Relaxed structures: ZnP2O4H4

In ZnP2O4H4, one O atom in 16 (2-fold site) was replaced by F, S or Cl. All runs used one cell of 44 atoms, in which the atoms and the lattice relaxed.

ZnP2O4H4 (Pmma), relaxed in r2SCAN+rVV10:
{"group": "Pmma", "cell": {"a": 6.372, "b": 5.358, "c": 7.234}, "sites": [["H", "4j", 0.0736, 0.5, 0.2625], ["H", "4k", 0.25, 0.2074, 0.5], ["O", "4i", 0.0461, 0, 0.7271], ["O", "4k", 0.25, 0.2612, 0.0319], ["P", "2e", 0.25, 0, 0.6196], ["P", "2f", 0.25, 0.5, 0.1457], ["Zn", "2a", 0, 0, 0]]}

ZnP2O4H4 (Pmma), relaxed in HSE06+D3(BJ):
{"group": "Pmma", "cell": {"a": 6.429, "b": 5.342, "c": 7.218}, "sites": [["H", "4j", 0.0759, 0.5, 0.2651], ["H", "4k", 0.25, 0.2075, 0.4994], ["O", "4i", 0.0487, 0, 0.7261], ["O", "4k", 0.25, 0.2613, 0.0348], ["P", "2e", 0.25, 0, 0.6187], ["P", "2f", 0.25, 0.5, 0.1482], ["Zn", "2a", 0, 0, 0]]}

F substituting for O (2-fold site) in ZnP2O4H4 (Pmma), 1 in 16, relaxed in r2SCAN+D3(BJ):
44
Lattice="-6.3462 5.3195 0.0464 6.3462 5.3195 -0.0464 0.0516 -5.3195 -7.2925" pbc="T T T"
O -1.517 -1.395 -7.057
Zn 3.216 0 -7.104
O -1.517 1.395 -7.057
O 4.746 1.371 -7.12
O -1.601 3.949 -7.073
P -1.547 -2.672 -6.234
P -1.547 2.672 -6.234
H -0.411 -2.718 -5.413
H -2.651 2.649 -5.369
H -0.411 2.718 -5.413
H 3.695 2.671 -5.416
O 0.315 5.32 -5.395
O -3.43 0 -5.318
O 0.362 0 -5.328
O 2.938 0 -5.156
P 1.607 5.32 -4.609
P 1.596 0 -4.452
H 1.599 4.209 -3.741
H 1.599 6.43 -3.741
H 1.542 -1.112 -3.597
H 1.542 1.112 -3.597
H -1.535 4.195 -3.602
H -1.535 6.444 -3.602
H -1.732 1.456 -3.29
H 4.614 3.864 -3.337
P -1.494 0 -3.002
P -1.547 5.32 -2.755
F 3.466 5.32 -2.145
O -0.328 0 -2.024
O -2.848 5.32 -1.978
O -0.25 5.32 -1.968
H -3.582 2.652 -1.897
H 0.508 2.731 -1.936
H 2.765 2.668 -1.943
H 0.508 7.908 -1.936
P 1.637 2.684 -1.1
P 1.637 7.955 -1.1
O 1.591 1.399 -0.286
O 1.672 3.959 -0.262
O 1.672 6.68 -0.262
O -4.756 3.92 -0.24
Zn -0.013 0 -0.083
Zn -3.161 5.32 -0.008
Zn 0.017 5.32 -0.004

F substituting for O (2-fold site) in ZnP2O4H4 (Pmma), 1 in 16, relaxed in rVV10:
44
Lattice="-6.4635 5.4081 0.0375 6.4635 5.4081 -0.0375 0.042 -5.4081 -7.3489" pbc="T T T"
Zn -3.188 0 -7.327
Zn 0.056 0 -7.282
O 4.815 1.386 -7.218
O -1.649 4.022 -7.18
O -1.556 -1.412 -7.056
Zn 3.254 0 -7.099
O -1.556 1.412 -7.056
P -1.592 -2.748 -6.286
P -1.592 2.748 -6.286
H -0.449 -2.831 -5.455
H -0.449 2.831 -5.455
H 3.759 2.654 -5.443
H -2.704 2.754 -5.406
O 0.294 5.408 -5.4
O -3.525 0 -5.306
O 0.336 0 -5.219
O 2.969 0 -5.134
P 1.596 5.408 -4.593
P 1.632 0 -4.379
H -1.698 -1.299 -3.745
H -1.698 1.299 -3.745
H 1.586 4.275 -3.728
H 1.586 6.542 -3.728
H -1.559 4.265 -3.605
H -1.559 6.552 -3.605
H 1.612 -1.137 -3.53
H 1.612 1.137 -3.53
P -1.493 0 -3.134
P -1.568 5.408 -2.756
F 3.569 5.408 -2.324
O -0.351 0 -2.137
O -2.894 5.408 -1.976
O -0.254 5.408 -1.956
H -3.664 2.685 -1.893
H 2.8 2.723 -1.931
H 0.538 2.818 -1.946
H 0.538 7.998 -1.946
P 1.66 2.741 -1.082
P 1.66 8.075 -1.082
O 1.591 1.415 -0.293
O -4.872 3.993 -0.255
O 1.698 4.028 -0.218
O 1.698 6.788 -0.218
Zn -0.023 0 -0.08

F substituting for O (2-fold site) in ZnP2O4H4 (Pmma), 1 in 16, relaxed in r2SCAN+rVV10:
44
Lattice="-6.3323 5.3228 0.046 6.3323 5.3228 -0.046 0.0511 -5.3228 -7.2865" pbc="T T T"
O -1.513 -1.395 -7.053
Zn 3.21 0 -7.101
O -1.513 1.395 -7.053
O 4.737 1.372 -7.121
O -1.595 3.951 -7.075
P -1.546 -2.675 -6.232
P -1.546 2.675 -6.232
H -0.412 -2.722 -5.405
H -2.657 2.653 -5.372
H -0.412 2.722 -5.405
H 3.675 2.67 -5.418
O 0.311 5.323 -5.388
O -3.418 0 -5.311
O 0.357 0 -5.317
O 2.936 0 -5.154
P 1.602 5.323 -4.601
P 1.596 0 -4.444
H 1.596 4.21 -3.732
H 1.596 6.436 -3.732
H 1.545 -1.115 -3.588
H 1.545 1.115 -3.588
H -1.53 4.196 -3.602
H -1.53 6.45 -3.602
H 4.601 3.868 -3.351
H -1.731 1.454 -3.305
P -1.491 0 -3.005
P -1.542 5.323 -2.755
F 3.457 5.323 -2.143
O -0.324 0 -2.027
O -2.844 5.323 -1.977
O -0.244 5.323 -1.966
H -3.569 2.654 -1.893
H 0.502 2.732 -1.933
H 2.764 2.669 -1.939
H 0.502 7.914 -1.933
P 1.633 2.685 -1.096
P 1.633 7.961 -1.096
O 1.587 1.4 -0.28
O 1.667 3.961 -0.256
O 1.667 6.685 -0.256
O -4.745 3.923 -0.234
Zn -0.012 0 -0.082
Zn -3.153 5.323 -0.007
Zn 0.018 5.323 -0.001

F substituting for O (2-fold site) in ZnP2O4H4 (Pmma), 1 in 16, relaxed in HSE06+D3(BJ):
44
Lattice="-6.3802 5.3029 0.0525 6.3802 5.3029 -0.0525 0.0588 -5.3029 -7.3059" pbc="T T T"
Zn 0.075 0 -7.294
Zn 3.235 0 -7.087
O 4.768 1.367 -7.129
O -1.612 3.935 -7.077
O -1.517 -1.39 -7.041
O -1.517 1.39 -7.041
P -1.548 -2.669 -6.231
P -1.548 2.669 -6.231
H -0.411 -2.726 -5.416
H -2.646 2.647 -5.361
H -0.411 2.726 -5.416
H 3.734 2.656 -5.413
O 0.325 5.303 -5.42
O -3.462 0 -5.321
O 0.387 0 -5.319
O 2.955 0 -5.142
P 1.607 5.303 -4.628
P 1.615 0 -4.442
H 1.594 4.193 -3.763
H 1.594 6.413 -3.763
H 1.561 -1.113 -3.59
H 1.561 1.113 -3.59
H -1.542 4.175 -3.586
H -1.542 6.43 -3.586
H -1.715 1.445 -3.358
H 4.665 3.858 -3.411
P -1.501 0 -3.031
P -1.554 5.303 -2.744
F 3.5 5.303 -2.21
O -0.348 0 -2.046
H 2.776 2.665 -1.951
O -2.852 5.303 -1.969
O -0.262 5.303 -1.957
H -3.604 2.637 -1.898
H 0.523 2.74 -1.95
H 0.523 7.866 -1.95
P 1.648 2.682 -1.111
P 1.648 7.923 -1.111
O 1.593 1.397 -0.308
O -4.787 3.906 -0.256
O 1.686 3.948 -0.267
O 1.686 6.658 -0.267
Zn -0.019 0 -0.101
Zn -3.181 5.303 0.001

S substituting for O (2-fold site) in ZnP2O4H4 (Pmma), 1 in 16, relaxed in r2SCAN+D3(BJ):
44
Lattice="-6.3918 5.3593 -0.0014 6.3918 5.3593 0.0014 -0.001 -5.3593 -7.7317" pbc="T T T"
Zn -3.242 0 -7.659
Zn 3.205 0 -7.714
Zn -0.009 0 -7.642
O 4.765 1.434 -7.568
O -1.626 3.925 -7.569
O -1.617 -1.369 -7.384
O -1.617 1.369 -7.384
P -1.605 -2.706 -6.657
P -1.605 2.706 -6.657
H -0.468 -2.759 -5.836
H 3.685 2.602 -5.787
H -2.707 2.758 -5.789
H -0.468 2.759 -5.836
O 0.134 5.359 -5.821
O -3.646 0 -5.707
O 0.397 0 -5.672
O 2.997 0 -5.731
P 1.406 5.359 -5
P 1.713 0 -4.93
H 1.734 -1.105 -4.051
H 1.734 1.105 -4.051
H 1.344 4.248 -4.138
H 1.344 6.471 -4.138
H -1.197 -1.095 -3.931
H -1.197 1.095 -3.931
H -1.595 4.256 -3.558
H -1.595 6.463 -3.558
P -1.329 0 -3.057
P -1.599 5.359 -2.677
S 3.208 5.359 -2.355
O -0.176 0 -2.074
H 0.453 2.704 -1.858
O -2.902 5.359 -1.91
O -0.3 5.359 -1.903
H 0.453 8.015 -1.858
H -3.7 2.693 -1.836
H 2.691 2.666 -1.835
P 1.566 2.672 -1.002
P 1.566 8.046 -1.002
O 1.547 1.384 -0.195
O 1.563 3.94 -0.153
O -4.845 3.975 -0.196
O 1.563 6.779 -0.153
Zn -0.046 0 -0.07

Cl substituting for O (2-fold site) in ZnP2O4H4 (Pmma), 1 in 16, spin-polarized, relaxed in r2SCAN+D3(BJ):
44
Lattice="-6.3997 5.3312 0.0425 6.3997 5.3312 -0.0425 0.0479 -5.3312 -7.5337" pbc="T T T"
Zn -3.182 0 -7.491
Zn 0.052 0 -7.402
Zn 3.231 0 -7.361
O 4.75 1.411 -7.449
O -1.65 3.92 -7.406
O -1.55 -1.368 -7.183
O -1.55 1.368 -7.183
P -1.566 -2.713 -6.471
P -1.566 2.713 -6.471
O 0.159 5.331 -5.773
H -0.414 -2.814 -5.681
H -0.414 2.814 -5.681
O -3.631 0 -5.554
H 3.746 2.584 -5.629
H -2.654 2.747 -5.587
O 0.477 0 -5.437
O 3.067 0 -5.397
P 1.412 5.331 -4.929
P 1.76 0 -4.631
H 1.332 4.22 -4.066
H 1.332 6.442 -4.066
H 1.75 -1.11 -3.768
H 1.75 1.11 -3.768
H -1.391 1.497 -3.477
H 5.008 3.834 -3.519
H -1.506 4.218 -3.528
H -1.506 6.444 -3.528
P -1.282 0 -3.279
P -1.531 5.331 -2.662
Cl 3.213 5.331 -2.365
O -0.206 0 -2.186
H 2.737 2.696 -1.866
H 0.49 2.78 -1.895
O -2.851 5.331 -1.919
O -0.249 5.331 -1.857
H 0.49 7.882 -1.895
H -3.663 2.635 -1.824
P 1.603 2.698 -1.043
P 1.603 7.964 -1.043
O 1.553 1.381 -0.287
Zn -0.063 0 -0.224
O -4.846 3.95 -0.244
O 1.63 3.936 -0.146
O 1.63 6.727 -0.146

Cl substituting for O (2-fold site) in ZnP2O4H4 (Pmma), 1 in 16, spin-polarized, relaxed in rVV10:
44
Lattice="-6.5476 5.3921 0.0396 6.5476 5.3921 -0.0396 0.0457 -5.3921 -7.5182" pbc="T T T"
Zn -3.259 0 -7.487
Zn 0.05 0 -7.359
O 4.851 1.427 -7.424
O -1.697 3.965 -7.385
Zn 3.299 0 -7.334
O -1.58 -1.381 -7.133
O -1.58 1.381 -7.133
P -1.601 -2.75 -6.425
P -1.601 2.75 -6.425
O 0.17 5.392 -5.747
H -0.436 -2.867 -5.634
H 3.851 2.602 -5.57
H -0.436 2.867 -5.634
O -3.724 0 -5.534
H -2.697 2.79 -5.531
O 0.482 0 -5.345
O 3.117 0 -5.342
P 1.445 5.392 -4.9
P 1.801 0 -4.549
H 1.37 4.269 -4.033
H 1.37 6.515 -4.033
H 1.803 -1.123 -3.686
H 1.803 1.123 -3.686
H -1.413 1.517 -3.583
H 5.134 3.876 -3.623
H -1.531 4.265 -3.554
H -1.531 6.519 -3.554
P -1.309 0 -3.355
P -1.557 5.392 -2.687
Cl 3.313 5.392 -2.376
O -0.227 0 -2.241
H -3.781 2.633 -1.86
H 0.497 2.839 -1.916
H 2.766 2.759 -1.9
O -2.902 5.392 -1.943
O -0.257 5.392 -1.87
H 0.497 7.945 -1.916
P 1.625 2.742 -1.065
P 1.625 8.042 -1.065
O 1.58 1.394 -0.324
O -4.968 3.998 -0.284
Zn -0.073 0 -0.248
O 1.657 3.981 -0.134
O 1.657 6.803 -0.134

Cl substituting for O (2-fold site) in ZnP2O4H4 (Pmma), 1 in 16, spin-polarized, relaxed in r2SCAN+rVV10:
44
Lattice="-6.3809 5.3346 0.0423 6.3809 5.3346 -0.0423 0.0475 -5.3346 -7.542" pbc="T T T"
Zn -3.175 0 -7.496
O 4.737 1.413 -7.464
Zn 0.051 0 -7.413
Zn 3.221 0 -7.37
O -1.644 3.922 -7.421
O -1.547 -1.369 -7.196
O -1.547 1.369 -7.196
P -1.559 -2.714 -6.484
P -1.559 2.714 -6.484
O 0.151 5.335 -5.778
H -0.402 -2.814 -5.697
H -0.402 2.814 -5.697
O -3.619 0 -5.557
H 3.735 2.584 -5.637
H -2.646 2.751 -5.595
O 0.472 0 -5.446
O 3.064 0 -5.406
P 1.403 5.335 -4.932
P 1.755 0 -4.639
H 1.323 4.221 -4.069
H 1.323 6.448 -4.069
H 1.745 -1.112 -3.775
H 1.745 1.112 -3.775
H -1.387 1.499 -3.486
H 4.993 3.835 -3.528
H -1.507 4.22 -3.531
H -1.507 6.449 -3.531
P -1.277 0 -3.281
P -1.53 5.335 -2.664
Cl 3.196 5.335 -2.363
O -0.202 0 -2.186
H 2.739 2.694 -1.858
H 0.487 2.78 -1.895
O -2.849 5.335 -1.918
O -0.246 5.335 -1.86
H 0.487 7.889 -1.895
H -3.642 2.64 -1.816
P 1.599 2.698 -1.038
P 1.599 7.971 -1.038
O 1.546 1.382 -0.279
Zn -0.065 0 -0.224
O -4.835 3.952 -0.236
O 1.624 3.937 -0.141
O 1.624 6.732 -0.141

Cl substituting for O (2-fold site) in ZnP2O4H4 (Pmma), 1 in 16, spin-polarized, relaxed in HSE06+D3(BJ):
44
Lattice="-6.4401 5.3148 0.0496 6.4401 5.3148 -0.0496 0.0566 -5.3148 -7.543" pbc="T T T"
Zn -3.192 0 -7.506
Zn 0.058 0 -7.414
O 4.782 1.403 -7.441
O -1.658 3.912 -7.391
Zn 3.256 0 -7.349
O -1.549 -1.369 -7.184
O -1.549 1.369 -7.184
P -1.567 -2.704 -6.466
P -1.567 2.704 -6.466
O 0.193 5.315 -5.781
H -0.414 -2.806 -5.68
H -0.414 2.806 -5.68
O -3.647 0 -5.566
H 3.791 2.584 -5.627
H -2.649 2.731 -5.577
O 0.491 0 -5.446
O 3.071 0 -5.385
P 1.445 5.315 -4.943
P 1.761 0 -4.631
H 1.37 4.204 -4.083
H 1.37 6.426 -4.083
H 1.746 -1.109 -3.771
H 1.746 1.109 -3.771
H -1.416 1.493 -3.463
H 5.024 3.822 -3.512
H -1.517 4.203 -3.529
H -1.517 6.427 -3.529
P -1.301 0 -3.273
P -1.542 5.315 -2.666
Cl 3.243 5.315 -2.384
O -0.225 0 -2.186
H 2.754 2.696 -1.88
H 0.51 2.781 -1.914
O -2.857 5.315 -1.925
O -0.264 5.315 -1.864
H 0.51 7.848 -1.914
H -3.686 2.619 -1.831
P 1.619 2.695 -1.06
P 1.619 7.934 -1.06
O 1.565 1.382 -0.309
O -4.875 3.933 -0.259
Zn -0.061 0 -0.227
O 1.644 3.927 -0.164
O 1.644 6.702 -0.164
